Relaxed structures: InN

In InN, every In atom was replaced by Al, Sc or Ga. Each began in the structure of InN, and the atoms and the lattice relaxed within its symmetry.

InN (F-43m), relaxed in r2SCAN+rVV10 (VASP):
{"group": "F-43m", "cell": {"a": 4.992}, "sites": [["In", "4a", 0, 0, 0], ["N", "4c", 0.25, 0.25, 0.25]]}

InN (F-43m), relaxed in PBEsol (CP2K):
{"group": "F-43m", "cell": {"a": 5.019}, "sites": [["In", "4a", 0, 0, 0], ["N", "4c", 0.25, 0.25, 0.25]]}

GaN (F-43m), relaxed in optB86b-vdW (VASP):
{"group": "F-43m", "cell": {"a": 4.521}, "sites": [["Ga", "4a", 0, 0, 0], ["N", "4c", 0.25, 0.25, 0.25]]}

GaN (F-43m), relaxed in PBEsol (CP2K):
{"group": "F-43m", "cell": {"a": 4.521}, "sites": [["Ga", "4a", 0, 0, 0], ["N", "4c", 0.25, 0.25, 0.25]]}

ScN (F-43m), held on the lattice of InN, relaxed in optB86b-vdW (VASP):
{"group": "F-43m", "cell": {"a": 5.021}, "sites": [["N", "4c", 0.25, 0.25, 0.25], ["Sc", "4a", 0, 0, 0]]}

ScN (F-43m), held on the lattice of InN, relaxed in PBEsol (CP2K):
{"group": "F-43m", "cell": {"a": 5.019}, "sites": [["N", "4c", 0.25, 0.25, 0.25], ["Sc", "4a", 0, 0, 0]]}
